Relaxed structures: NaHg2

Films of NaHg2 were cut with (10-10), (11-20) or (10-11) faces. Each has the bulk's composition, and bare surfaces. The in-plane lattice was held at the bulk's, and all atoms relaxed.

NaHg2 (P6/mmm), relaxed in PBE (our DFT code):
{"group": "P6/mmm", "cell": {"a": 5.173, "c": 3.339}, "sites": [["Hg", "2d", "1/3", "2/3", 0.5], ["Na", "1a", 0, 0, 0]]}

The (10-10) surface of NaHg2 (P6/mmm), 13.4 Å film, relaxed in PBE (our DFT code):
9
Lattice="3.3393 0 0 0 5.1731 0 0 0 24.9467" pbc="T T F"
Hg 1.67 0 6.304
Na 0 2.587 8.088
Hg 1.67 0 9.454
Hg 1.67 2.587 10.979
Na 0 0 12.473
Hg 1.67 2.587 13.967
Hg 1.67 0 15.493
Na 0 2.587 16.858
Hg 1.67 0 18.643

The (10-10) surface of NaHg2 (P6/mmm), 13.4 Å film, relaxed in PBEsol (SIESTA):
9
Lattice="3.0447 0 0 0 4.9209 0 0 0 24.9467" pbc="T T F"
Hg 1.522 0 6.679
Na 0 2.46 8.168
Hg 1.522 0 9.61
Hg 1.522 2.46 11.05
Na 0 0 12.473
Hg 1.522 2.46 13.896
Hg 1.522 0 15.336
Na 0 2.46 16.778
Hg 1.522 0 18.267

The (11-20) surface of NaHg2 (P6/mmm), 10.3 Å film, relaxed in PBE (our DFT code):
12
Lattice="3.3393 0 0 0 8.96 0 0 0 20.7596" pbc="T T F"
Hg 1.67 1.554 6.292
Hg 1.67 7.406 6.292
Na 0 4.48 6.651
Na 0 0 9.077
Hg 1.67 2.965 9.073
Hg 1.67 5.995 9.073
Hg 1.67 1.515 11.686
Na 0 4.48 11.683
Hg 1.67 7.445 11.686
Na 0 0 14.108
Hg 1.67 2.926 14.467
Hg 1.67 6.034 14.467

The (11-20) surface of NaHg2 (P6/mmm), 10.3 Å film, relaxed in PBEsol (SIESTA):
12
Lattice="3.0447 0 0 0 8.5232 0 0 0 20.7596" pbc="T T F"
Hg 1.522 1.441 6.575
Hg 1.522 7.083 6.575
Na 0 4.262 6.735
Hg 1.522 2.82 9.136
Hg 1.522 5.704 9.136
Na 0 0 9.164
Hg 1.522 1.442 11.624
Na 0 4.262 11.595
Hg 1.522 7.081 11.624
Na 0 0 14.024
Hg 1.522 2.821 14.185
Hg 1.522 5.702 14.185

The (10-11) surface of NaHg2 (P6/mmm), 10.7 Å film, relaxed in PBE (our DFT code):
12
Lattice="5.1731 0 0 -2.5865 5.5876 0 0 0 21.9246" pbc="T T F"
Hg 0 5.559 6.649
Na 0 1.903 6.785
Hg 2.587 4.119 7.272
Hg 2.587 1.843 9.271
Na 0 3.881 9.671
Hg 0 0.459 9.903
Hg 2.587 3.932 12.021
Na 2.587 0.51 12.254
Hg 0 2.548 12.653
Hg 0 0.272 14.652
Na 2.587 2.488 15.139
Hg 0 4.419 15.276

The (10-11) surface of NaHg2 (P6/mmm), 10.7 Å film, relaxed in PBEsol (SIESTA):
12
Lattice="4.9209 0 0 -2.4604 5.2364 0 0 0 21.9246" pbc="T T F"
Hg 2.46 0.094 6.998
Na 0 1.947 6.986
Hg 2.46 4.006 7.566
Hg 2.46 1.826 9.436
Na 0 3.737 9.727
Hg 0 0.515 10.027
Hg 2.46 3.6 11.898
Na 2.46 0.378 12.198
Hg 0 2.289 12.489
Hg 0 0.109 14.358
Na 2.46 2.168 14.938
Hg 0 4.021 14.926
